Relaxed structures: InAlP2

The amount of Zn in InAlP2 was varied, by putting it in place of one Al atom (site 1 of 3) in cells of 36 and 24 atoms. In each cell the atoms and the lattice relaxed.

InAlP2 (P3m1), relaxed in PBEsol (GPAW):
{"group": "P3m1", "cell": {"a": 4.009, "c": 19.68}, "sites": [["Al", "1a", 0, 0, 0.4909], ["Al", "1b", "1/3", "2/3", 0.176], ["Al", "1c", "2/3", "1/3", 0.3333], ["In", "1a", 0, 0, 0.0088], ["In", "1b", "1/3", "2/3", 0.6568], ["In", "1c", "2/3", "1/3", 0.8329], ["P", "1a", 0, 0, 0.3702], ["P", "1a", 0, 0, 0.8804], ["P", "1b", "1/3", "2/3", 0.0563], ["P", "1b", "1/3", "2/3", 0.5274], ["P", "1c", "2/3", "1/3", 0.2126], ["P", "1c", "2/3", "1/3", 0.7045]]}

Zn substituting for Al (site 1 of 3) in InAlP2 (P3m1), 11.1% Zn, relaxed in PBEsol (GPAW):
{"group": "P31m", "cell": {"a": 6.938, "c": 19.622}, "sites": [["Al", "2b", "1/3", "2/3", 0.5073], ["Al", "3c", 0, 0.333, 0.8224], ["Al", "3c", 0, 0.6691, 0.6647], ["In", "1a", 0, 0, 0.9907], ["In", "2b", "1/3", "2/3", 0.9908], ["In", "3c", 0, 0.3344, 0.3467], ["In", "3c", 0, 0.6669, 0.1683], ["P", "1a", 0, 0, 0.1194], ["P", "1a", 0, 0, 0.6295], ["P", "2b", "1/3", "2/3", 0.1196], ["P", "2b", "1/3", "2/3", 0.6294], ["P", "3c", 0, 0.333, 0.4745], ["P", "3c", 0, 0.3334, 0.9431], ["P", "3c", 0, 0.6663, 0.7868], ["P", "3c", 0, 0.6677, 0.2963], ["Zn", "1a", 0, 0, 0.5079]]}

Zn substituting for Al (site 1 of 3) in InAlP2 (P3m1), 16.7% Zn, relaxed in PBEsol (GPAW):
24
Lattice="4.0053 0 0 -2.0027 3.4687 0 0 0 39.2369" pbc="T T T"
In 0 0 0.22
P 0 2.312 1.154
Al 0 2.312 3.525
P 2.003 1.156 4.217
Al 2.003 1.156 6.622
P 0 0 7.282
Zn 0 0 9.676
P 0 2.312 10.264
In 0 2.312 12.766
P 2.003 1.156 13.764
In 2.003 1.156 16.274
P 0 0 17.235
In 0 0 19.755
P 0 2.312 20.698
Al 0 2.312 23.054
P 2.003 1.156 23.775
Al 2.003 1.156 26.149
P 0 0 26.877
Al 0 0 29.252
P 0 2.312 29.97
In 0 2.312 32.516
P 2.003 1.156 33.458
In 2.003 1.156 35.987
P 0 0 36.926
